Relaxed structures: Hf2TiSe6

In Hf2TiSe6, one Ti atom in 4 was replaced by Sc, V or Nb. All runs used one cell of 36 atoms, in which the atoms and the lattice relaxed.

Sc substituting for Ti in Hf2TiSe6 (P-3m1), 1 in 4, relaxed in PBE+D3(BJ):
{"group": "P-3m1", "cell": {"a": 7.335, "c": 17.934}, "sites": [["Hf", "2c", 0, 0, 0.1703], ["Hf", "6i", 0, 0.5, 0.1698], ["Sc", "1b", 0, 0, 0.5], ["Se", "2d", "1/3", "2/3", 0.0799], ["Se", "2d", "1/3", "2/3", 0.4171], ["Se", "2d", "1/3", "2/3", 0.7408], ["Se", "6i", 0.1664, 0.3329, 0.9198], ["Se", "6i", 0.1669, 0.3338, 0.2597], ["Se", "6i", 0.1732, 0.3464, 0.5837], ["Ti", "3f", 0, 0.5, 0.5]]}

V substituting for Ti in Hf2TiSe6 (P-3m1), 1 in 4, spin-polarized, relaxed in PBE+D3(BJ):
{"group": "P-3m1", "cell": {"a": 7.282, "c": 17.932}, "sites": [["Hf", "2c", 0, 0, 0.1702], ["Hf", "6i", 0, 0.5, 0.8295], ["Se", "2d", "1/3", "2/3", 0.0801], ["Se", "2d", "1/3", "2/3", 0.4169], ["Se", "2d", "1/3", "2/3", 0.7391], ["Se", "6i", 0.165, 0.3299, 0.5821], ["Se", "6i", 0.1665, 0.333, 0.2607], ["Se", "6i", 0.1668, 0.3336, 0.92], ["Ti", "3f", 0, 0.5, 0.5], ["V", "1b", 0, 0, 0.5]]}

Nb substituting for Ti in Hf2TiSe6 (P-3m1), 1 in 4, relaxed in PBE+D3(BJ):
{"group": "P-3m1", "cell": {"a": 7.283, "c": 18.068}, "sites": [["Hf", "2c", 0, 0, 0.1696], ["Hf", "6i", 0.0001, 0.5, 0.1695], ["Nb", "1b", 0, 0, 0.5], ["Se", "2d", "1/3", "2/3", 0.0798], ["Se", "2d", "1/3", "2/3", 0.4176], ["Se", "2d", "1/3", "2/3", 0.7409], ["Se", "6i", 0.1666, 0.3333, 0.9201], ["Se", "6i", 0.1667, 0.3334, 0.2593], ["Se", "6i", 0.1683, 0.3366, 0.5845], ["Ti", "3f", 0, 0.5, 0.5]]}
